Relaxed structures: IrPdSi2

Films of IrPdSi2 were cut with (010) or (100) faces. Each has the bulk's composition, and bare surfaces. Indices refer to the conventional cell of the ordered crystal (Pmn21). The in-plane lattice was held at the bulk's, and all atoms relaxed.

The (010) surface of IrPdSi2 (Pmn21), 10.8 Å film, relaxed in PBEsol (VASP):
16
Lattice="6.035 0 0 0 3.4977 0 0 0 23.0432" pbc="T T F"
Si 2.47 1.749 6.635
Pd 4.802 1.749 7.356
Ir 1.219 0 7.529
Si 3.516 0 8.401
Si 0.446 1.749 9.129
Ir 4.234 1.749 10.143
Pd 1.866 0 10.199
Si 5.586 0 11.099
Si 2.569 1.749 11.945
Pd 4.883 1.749 12.844
Ir 1.217 0 12.9
Si 3.464 0 13.915
Si 0.499 1.749 14.643
Ir 4.236 1.749 15.514
Pd 1.785 0 15.687
Si 5.488 0 16.408

The (100) surface of IrPdSi2 (Pmn21), 8.7 Å film, relaxed in PBEsol (VASP):
20
Lattice="5.4245 0 0 0 6.035 0 0 0 19.9953" pbc="T T F"
Pd 3.99 1.808 6.616
Si 0.378 3.34 6.632
Si 3.072 5.672 6.567
Ir 1.297 1.209 6.699
Si 5.093 0.467 8.239
Ir 4.088 4.25 8.182
Si 2.353 2.551 8.258
Pd 1.386 4.835 8.26
Ir 1.369 1.197 9.998
Pd 4.069 1.849 9.998
Si 0.356 3.491 9.998
Si 3.132 5.545 9.998
Si 2.353 2.551 11.737
Pd 1.386 4.835 11.736
Si 5.093 0.467 11.756
Ir 4.088 4.25 11.814
Ir 1.297 1.209 13.296
Pd 3.99 1.808 13.38
Si 0.378 3.34 13.363
Si 3.072 5.672 13.428
